Computed properties of Ca2RhAgN (P4/mmm)

The starting structure is a calculated one from the Open Quantum Materials Database.

How was it computed?
The DFT code relaxed the cell in r2SCAN, with the DFT code's soft PAW datasets, plane waves to 500 eV, Gaussian smearing of 0.1 eV. A copy was also relaxed with the hybrid HSE06.

Computing times, on virtual CPUs of a shared AMD EPYC server
Method | k-points | One run
r2SCAN | 7×7×9 | 30 s on 1 CPU
r2SCAN+D3(BJ)-ATM | 7×7×9 | 15 s on 1 CPU
HSE06 | 6×6×7 | 51 s on 2 CPUs
PBEsol+DMFT (w2dynamics) | 12×10×10 | not given
One run is the wall time to compute the 5-atom cell from scratch, at fixed geometry with those k-points, plus any analysis of its bands, orbitals and charges, which differs between methods. DMFT's k-points and times are for primitive cells, which can have fewer atoms, and one run covers its bands and all the iterations of its loop.

The plasma energy is the unscreened one, from the bands' slopes on the Fermi surface, which was sampled on a fine grid of its own, and not on the k-mesh. It is not the plasmon's energy, which is shifted by transitions between bands. Among metals that have been measured, Drude fits to optical data mostly come within 10% of such values for simple and noble metals. They are up to about 40% lower for transition metals and their compounds, and lower still for strongly correlated ones. The mean over directions is a root mean square, and can be far from the value in any one direction: here the values in the basal plane and along c differ by a factor of up to 2.7. The resistivity is only the part that phonons cause in a perfect, ordered crystal, by the Boltzmann equation with harmonic phonons and no thermal expansion. In tests, half of 74 compounds measured 1.1 to 2 times r2SCAN's value, or 1.2 to 2.1 times PBEsol's, in part from their defects. A quarter measured more, carbides often several times as much, and a few about a third less than was computed. The mean over directions is the inverse of the mean conductivity, and is near a polycrystal's value. HSE06 tends to make a metal's bands too wide and its moments too large, so a GGA is often nearer to measurement.

Where are the atoms?
data_Ca2RhAgN
_symmetry_space_group_name_H-M 'P4/mmm'
_symmetry_Int_Tables_number 123
_cell_length_a 5.028
_cell_length_b 5.028
_cell_length_c 3.788
_cell_angle_alpha 90
_cell_angle_beta 90
_cell_angle_gamma 90
loop_
_atom_site_label
_atom_site_fract_x
_atom_site_fract_y
_atom_site_fract_z
N1 0 0 0.5
Ca1 0 0.5 0.5
Rh1 0 0 0
Ag1 0.5 0.5 0

What is known of its stability?
At 0 K, r2SCAN finds no imaginary vibration in a supercell of 80 atoms.

What does the calculation predict?
Property | Method and value
Formation energy (eV/atom) | r2SCAN gives −0.609, HSE06 gives −0.525
Volume per atom (Å³) | r2SCAN gives 19.15, HSE06 gives 19.37
Resistivity from phonons at 300 K (mean over directions), in μΩ cm | r2SCAN gives 8.21
Drude plasma energy (mean over directions), in eV | r2SCAN gives 4.65

It has no band gap in r2SCAN. It has none in HSE06 either. Dynamical mean-field theory (PBEsol+DMFT in w2dynamics; U = 4.5 eV and J = 0.67 eV on Rh d; a static U of 6 eV on N p) describes the paramagnet at 600 K. Such results depend on U and J, and some true Mott insulators stay metals. The paramagnet is a Fermi liquid. It has a mass enhancement of 1.0 and no large unscreened d moment.